Hexagonal NbMnGa from first principles

The starting structure is a calculated one from the Alexandria database (agm002288504).

How was it computed?
VASP relaxed the cell in PBEsol, with PBE PAW potentials (Mn_pv, Ga_d, Nb_sv), a 500 eV cutoff, Gaussian smearing of 0.1 eV. That geometry also served for the hybrid HSE06 (our DFT code).

Computing times, on virtual CPUs of a shared AMD EPYC server
Method | k-points | One run
PBEsol (VASP) | 10×10×7 | not given
rMGGAC (VASP) | 10×10×7 | not given
r2SCAN (our DFT code) | 10×10×7 | 44 s on 1 CPU
HSE06 (our DFT code) | 8×8×6 | 49 s on 8 CPUs
HISS (our DFT code) | 8×8×6 | 36 s on 8 CPUs
PBEsol+DMFT (w2dynamics) | 14×14×10 | not given
One run is the wall time to compute the 6-atom cell from scratch, at fixed geometry with those k-points, plus any analysis of its bands, orbitals and charges, which differs between methods. DMFT's k-points and times are for primitive cells, which can have fewer atoms, and one run covers its bands and all the iterations of its loop.

PBEsol: This metal's phonons change too much with the k-mesh or smearing to give. The formation energy's elemental references include antiferromagnetic fcc Mn. The anisotropy is the energy with the spins across an axis, as a mean over such directions, less that with them along it. Here that axis is the crystal's main axis of symmetry. It is the spin-orbit part alone, with no dipolar or shape energy, for a perfectly ordered crystal at 0 K, from the magnetic force theorem on a finer k-mesh than the one listed (in the first method, 17×17×12). In tests on 17 metals, PBEsol gave the measured sign for 16, but came within a factor of two for only 10. HSE06 tends to make a metal's bands too wide and its moments too large, so a GGA is often nearer to measurement. The spins were started parallel, and another order may lie lower. The k-mesh alone can make changes of about 3% in the density of states, so its trend here is hardly resolved.

Where are the atoms?
Hexagonal, P63/mmc (No. 194), with a = 4.343 Å, c = 5.292 Å
Mn 2c (1/3, 2/3, 1/4)
Ga 2d (2/3, 1/3, 1/4)
Nb 2a (0, 0, 0)

What does the calculation predict?
Formation energy (eV/atom): PBEsol gives −0.219
Spin moment per atom (μB): PBEsol gives 0.68, HSE06 gives 0.89
Volume per atom (Å³): PBEsol gives 14.40
Magnetocrystalline anisotropy (positive for an easy axis), in meV/atom: PBEsol gives 0.019

It has no band gap in PBEsol, and the states at the Fermi level are mainly Mn d and Nb d. It has none in HSE06 or HISS either. Dynamical mean-field theory (PBEsol+DMFT in w2dynamics; U = 6 eV and J = 0.76 eV on Mn d; U = 3 eV and J = 0.48 eV on Nb d) describes the paramagnet at 600 K. Such results depend on U and J. The paramagnet is a metal whose carriers scatter strongly off the large moments of Mn, so no mass enhancement is given. It has unscreened d moments of up to 2.1 μB.

What is known of its stability?
At 0 K, r2SCAN in our DFT code finds no imaginary vibration at the zone centre, though the machine-learned potential MACE-MPA-0 finds it unstable, with imaginary vibration at the zone centre (down to 41i cm⁻¹).